Crystal record: HfPt4Se7Te3 (P3m1)

HfPt4Se7Te3 was derived from HfZr4Se7Te3 (P3m1; itself made from ZrSe2 by substitution) by replacing Zr by Sn, then replacing Sn by Pt.

How was it computed?
The geometry is from r2SCAN+rVV10 (VASP, 450 eV cutoff) under symmetry constraints. Single-point runs followed with the hybrid HSE06 (VASP). Values from rev-vdW-DF2 (VASP) follow a separate relaxation.

Computing times, on virtual CPUs of a shared Intel Xeon server
Method | k-points | One run
r2SCAN+rVV10 (VASP) | 10×10×1 | 7.6 min on 8 CPUs
rev-vdW-DF2 (VASP) | 10×10×1 | 7.1 min on 8 CPUs
OFR2 (VASP) | 10×10×1 | 5.7 min on 2 CPUs
LAK (VASP) | 10×10×1 | 39 min on 2 CPUs
HSE06 (VASP) | 10×10×1 | 33 min on 16 CPUs
One run is the wall time to compute the 15-atom cell from scratch, at fixed geometry with those k-points, plus any analysis of its bands, orbitals and charges, which differs between methods. HSE06 (VASP) takes its exact exchange from every second k-point along each axis.

HSE06 tends to make a metal's bands too wide and its moments too large, so a GGA is often nearer to measurement. The density of states is a broadened average over interpolated bands, and can be 20% or more from the value at the Fermi level itself.

What does the calculation predict?
Property | r2SCAN+rVV10 | HSE06 | rev-vdW-DF2
Formation energy (eV/atom) | −0.643 | n/a | −0.548
Volume per atom (Å³) | 23.44 | n/a | 23.09
Density of states within 0.4 eV of E_F (states/eV per atom) | 0.26 | 0.19 | 0.31

It has no band gap in r2SCAN+rVV10. It has none in HSE06 either.

Where are the atoms?
data_HfPt4Se7Te3
_symmetry_space_group_name_H-M 'P3m1'
_symmetry_Int_Tables_number 156
_cell_length_a 3.825
_cell_length_b 3.825
_cell_length_c 27.744
_cell_angle_alpha 90
_cell_angle_beta 90
_cell_angle_gamma 120
loop_
_atom_site_label
_atom_site_fract_x
_atom_site_fract_y
_atom_site_fract_z
Se1 0.6667 0.3333 0.1444
Se2 0.3333 0.6667 0.2547
Se3 0.6667 0.3333 0.5556
Se4 0.3333 0.6667 0.4683
Se5 0.6667 0.3333 0.7519
Se6 0.6667 0.3333 0.931
Se7 0.3333 0.6667 0.8425
Pt1 0 0 0.9777
Pt2 0 0 0.4217
Pt3 0 0 0.6024
Pt4 0 0 0.797
Te1 0.3333 0.6667 0.0296
Te2 0.6667 0.3333 0.3698
Te3 0.3333 0.6667 0.6539
Hf1 0 0 0.1996